HfNb2N2O3 (Cm)

This crystal was modelled from HfTi2N2O3 (Cm; itself made from Ti3N2O3 by substitution) by replacing Ti by Nb.

Our DFT code relaxed the cell in HSE06, with our DFT code's soft PAW datasets, plane waves to 420 eV, Gaussian smearing of 0.1 eV. That geometry also served for MGGAC (VASP). A copy was also relaxed with r2SCAN (our DFT code) and the machine-learned potential SevenNet-0.

Computing times, on virtual CPUs of a shared Intel Xeon server
Method | k-points | One run
HSE06 (our DFT code) | 9×9×3 | 3 min on 12 CPUs
r2SCAN (our DFT code) | 9×9×3 | 3.6 min on 2 CPUs
MGGAC (VASP) | 9×9×3 | not given
revTPSS (VASP) | 9×9×3 | not given
HISS (our DFT code) | 5×5×2 | 3.1 min on 2 CPUs
SevenNet-0 | n/a | under 1 s on 1 CPU
PBEsol+DMFT (w2dynamics) | 10×10×4 | not given
One run is the wall time to compute the 16-atom cell from scratch, at fixed geometry with those k-points, plus any analysis of its bands, orbitals and charges, which differs between methods. DMFT's k-points and times are for primitive cells, which can have fewer atoms, and one run covers its bands and all the iterations of its loop.

MGGAC is a meta-GGA whose exchange comes from a model hole and depends on the kinetic energy density alone.

The crystal is monoclinic, Cm (No. 8), with a = 10.406 Å, b = 3.904 Å, c = 10.357 Å, β = 90.4°. Its sites are N 2a (0.6846, 0, 0.4097), 2a (0.6654, 0, 0.0945), 2a (0.2867, 0, 0.5638), 2a (0.3126, 0, 0.9197); O 2a (0.7461, 0, 0.7372), 2a (0.9781, 0, 0.1304), 2a (0.9565, 0, 0.3830), 2a (0.0514, 0, 0.8937), 2a (0.2564, 0, 0.2575), 2a (0.0407, 0, 0.6095); Nb 2a (0.8180, 0, 0.2252), 2a (0.8593, 0, 0.9808), 2a (0.1642, 0, 0.0545), 2a (0.1411, 0, 0.4344); Hf 2a (0.8521, 0, 0.5522), 2a (0.1866, 0, 0.7539).

At 0 K, SevenNet-0 finds no imaginary vibration in a supercell of 64 atoms.

Property | HSE06 | r2SCAN | SevenNet-0 | MGGAC
Band gap (eV) | 0.74 | 0.14 | n/a | 0.34
Formation energy (eV/atom) | −2.184 | −2.311 | −2.076 | n/a
Volume per atom (Å³) | 13.15 | 13.23 | 13.55 | n/a
Bulk modulus (GPa) | n/a | n/a | 135 | n/a

The hybrid HISS in our DFT code disagrees on the band gap, giving 0.99 eV. Dynamical mean-field theory (PBEsol+DMFT in w2dynamics; U = 3.1 eV and J = 0.48 eV on Nb d; a static U of 6 eV on N p and 8 eV on O p) describes the paramagnet at 600 K. Such results depend on U and J, and some true Mott insulators stay metals. The paramagnet is a semimetal, or has a gap too narrow to survive at this temperature. It has no large unscreened d moment.